Relaxed structures: Zr2Ni2Ge3Si

Shear strain was applied to Zr2Ni2Ge3Si between [100] and [010]. The strain is the decrease of the right angle between them, in hundredths of a radian. Indices refer to the conventional cell of the ordered crystal (Pm). Only the atoms relaxed in the strained cells.

Zr2Ni2Ge3Si (Pm), +1.8% shear strain between [100] and [010], relaxed in LDA (VASP):
8
Lattice="-0.4004 -0.0037 5.8186 0.0345 3.8505 0 -5.3372 -0.0483 -0.0071" pbc="T T T"
Ni -4.397 -0.04 0.696
Ge -1.904 -0.015 0.696
Ge -4.76 1.889 2.087
Ni -2.075 1.911 2.081
Ge -1.116 3.835 3.192
Zr -3.729 3.815 3.769
Zr -1.053 1.911 5.05
Si -3.778 1.889 5.677

Zr2Ni2Ge3Si (Pm), +3.6% shear strain between [100] and [010], relaxed in LDA (VASP):
8
Lattice="-0.4004 -0.0074 5.8186 0.0689 3.8505 0.0001 -5.3372 -0.0966 -0.0071" pbc="T T T"
Ge -1.903 -0.031 0.696
Ni -4.328 3.771 0.698
Ge -4.741 1.851 2.088
Ni -2.059 1.897 2.08
Ge -1.082 3.821 3.191
Zr -3.695 3.779 3.77
Zr -1.036 1.896 5.048
Si -3.761 1.853 5.676

Zr2Ni2Ge3Si (Pm), +5.4% shear strain between [100] and [010], relaxed in LDA (VASP):
8
Lattice="-0.4004 -0.0111 5.8186 0.1034 3.8505 0.0001 -5.3372 -0.1449 -0.0071" pbc="T T T"
Ni -4.398 -0.12 0.701
Ge -1.9 -0.046 0.695
Ge -4.722 1.814 2.089
Ni -2.044 1.883 2.078
Ge -1.048 3.806 3.189
Zr -3.661 3.743 3.771
Zr -1.019 1.881 5.047
Si -3.746 1.816 5.676
